Relaxed structures: YCoSi

Films of YCoSi with (100) faces were cut to different thicknesses. Each has the bulk's composition, and bare surfaces. Indices refer to the conventional cell of the ordered crystal (P4/nmm). The in-plane lattice was held at the bulk's, and all atoms relaxed.

YCoSi (P4/nmm), relaxed in r2SCAN+rVV10:
{"group": "P4/nmm", "origin": 2, "cell": {"a": 3.867, "c": 6.954}, "sites": [["Co", "2a", 0.25, 0.75, 0], ["Si", "2c", 0.25, 0.25, 0.1811], ["Y", "2c", 0.25, 0.25, 0.6842]]}

The (100) surface of YCoSi (P4/nmm), 3.9 Å film, relaxed in r2SCAN:
6
Lattice="3.8731 0 0 0 7.0147 0 0 0 14.9514" pbc="T T F"
Si 0 1.277 6.478
Y 0 4.903 6.557
Co 1.937 0.191 6.704
Co 0 6.824 8.247
Y 1.937 2.111 8.394
Si 1.937 5.738 8.474

The (100) surface of YCoSi (P4/nmm), 3.9 Å film, relaxed in PBEsol:
6
Lattice="3.9027 0 0 0 6.6372 0 0 0 14.9514" pbc="T T F"
Si 0 1.297 6.517
Y 0 4.565 6.508
Co 1.951 0.222 6.725
Co 0 6.415 8.226
Y 1.951 2.072 8.443
Si 1.951 5.34 8.435

The (100) surface of YCoSi (P4/nmm), 3.9 Å film, relaxed in r2SCAN+rVV10:
6
Lattice="3.8666 0 0 0 6.9531 0 0 0 14.9514" pbc="T T F"
Si 0 1.299 6.493
Y 0 4.83 6.538
Co 1.933 0.199 6.718
Co 0 6.754 8.234
Y 1.933 2.123 8.414
Si 1.933 5.654 8.458

The (100) surface of YCoSi (P4/nmm), 5.9 Å film, relaxed in r2SCAN:
9
Lattice="3.8731 0 0 0 7.0147 0 0 0 16.9028" pbc="T T F"
Y 0 5.168 6.275
Si 0 1.078 6.446
Co 1.937 7.007 6.714
Y 1.937 2.208 8.451
Si 1.937 5.575 8.451
Co 0 6.866 8.451
Co 1.937 7.007 10.189
Si 0 1.078 10.457
Y 0 5.168 10.628

The (100) surface of YCoSi (P4/nmm), 5.9 Å film, relaxed in PBEsol:
9
Lattice="3.9027 0 0 0 6.6372 0 0 0 16.9028" pbc="T T F"
Y 0 4.767 6.322
Si 0 1.09 6.444
Co 1.951 0.013 6.692
Y 1.951 2.135 8.451
Si 1.951 5.273 8.451
Co 0 6.519 8.451
Co 1.951 0.013 10.21
Si 0 1.09 10.459
Y 0 4.767 10.58

The (100) surface of YCoSi (P4/nmm), 5.9 Å film, relaxed in r2SCAN+rVV10:
9
Lattice="3.8666 0 0 0 6.9531 0 0 0 16.9028" pbc="T T F"
Y 0 5.102 6.279
Si 0 1.083 6.446
Co 1.933 6.948 6.715
Y 1.933 2.202 8.451
Si 1.933 5.518 8.451
Co 0 6.809 8.451
Co 1.933 6.948 10.187
Si 0 1.083 10.457
Y 0 5.102 10.624

The (100) surface of YCoSi (P4/nmm), 7.8 Å film, relaxed in r2SCAN:
12
Lattice="3.8731 0 0 0 7.0147 0 0 0 18.8542" pbc="T T F"
Si 0 1.046 6.412
Y 0 5.174 6.362
Co 1.937 7.005 6.735
Y 1.937 2.26 8.31
Si 1.937 5.675 8.547
Co 0 6.963 8.501
Si 0 1.34 10.307
Co 1.937 0.052 10.353
Y 0 4.755 10.545
Co 0 0.01 12.119
Si 1.937 5.969 12.442
Y 1.937 1.84 12.492

The (100) surface of YCoSi (P4/nmm), 7.8 Å film, relaxed in PBEsol:
12
Lattice="3.9027 0 0 0 6.6372 0 0 0 18.8542" pbc="T T F"
Si 0 1.058 6.418
Y 0 4.793 6.372
Co 1.951 6.635 6.726
Y 1.951 2.179 8.319
Si 1.951 5.326 8.537
Co 0 6.584 8.497
Si 0 1.311 10.317
Co 1.951 0.053 10.357
Y 0 4.458 10.536
Co 0 0.002 12.128
Si 1.951 5.58 12.437
Y 1.951 1.845 12.483

The (100) surface of YCoSi (P4/nmm), 7.8 Å film, relaxed in r2SCAN+rVV10:
12
Lattice="3.8666 0 0 0 6.9531 0 0 0 18.8542" pbc="T T F"
Si 0 1.049 6.412
Y 0 5.111 6.361
Co 1.933 6.943 6.738
Y 1.933 2.252 8.311
Si 1.933 5.614 8.547
Co 0 6.902 8.502
Si 0 1.339 10.307
Co 1.933 0.051 10.352
Y 0 4.701 10.543
Co 0 0.01 12.116
Si 1.933 5.904 12.442
Y 1.933 1.842 12.494

The (100) surface of YCoSi (P4/nmm), 9.8 Å film, relaxed in r2SCAN:
15
Lattice="3.8731 0 0 0 7.0147 0 0 0 20.8055" pbc="T T F"
Si 0 1.063 6.406
Y 0 5.18 6.356
Co 1.937 0.029 6.71
Y 1.937 2.179 8.386
Si 1.937 5.709 8.503
Co 0 6.962 8.521
Si 0 1.26 10.403
Y 0 4.703 10.403
Co 1.937 6.981 10.403
Si 1.937 5.709 12.303
Co 0 6.962 12.285
Y 1.937 2.179 12.42
Co 1.937 0.029 14.095
Si 0 1.063 14.4
Y 0 5.18 14.449

The (100) surface of YCoSi (P4/nmm), 9.8 Å film, relaxed in PBEsol:
15
Lattice="3.9027 0 0 0 6.6372 0 0 0 20.8055" pbc="T T F"
Si 0 1.079 6.414
Y 0 4.792 6.369
Co 1.951 0.035 6.706
Y 1.951 2.125 8.379
Si 1.951 5.348 8.494
Co 0 6.586 8.513
Si 0 1.241 10.403
Y 0 4.424 10.403
Co 1.951 6.618 10.403
Si 1.951 5.348 12.312
Co 0 6.586 12.293
Y 1.951 2.125 12.426
Co 1.951 0.035 14.099
Si 0 1.079 14.392
Y 0 4.792 14.437

The (100) surface of YCoSi (P4/nmm), 9.8 Å film, relaxed in r2SCAN+rVV10:
15
Lattice="3.8666 0 0 0 6.9531 0 0 0 20.8055" pbc="T T F"
Si 0 1.067 6.407
Y 0 5.115 6.356
Co 1.933 0.028 6.714
Y 1.933 2.175 8.386
Si 1.933 5.647 8.503
Co 0 6.901 8.522
Si 0 1.259 10.403
Y 0 4.655 10.403
Co 1.933 6.92 10.403
Si 1.933 5.647 12.303
Co 0 6.901 12.283
Y 1.933 2.175 12.42
Co 1.933 0.028 14.092
Si 0 1.067 14.398
Y 0 5.115 14.449
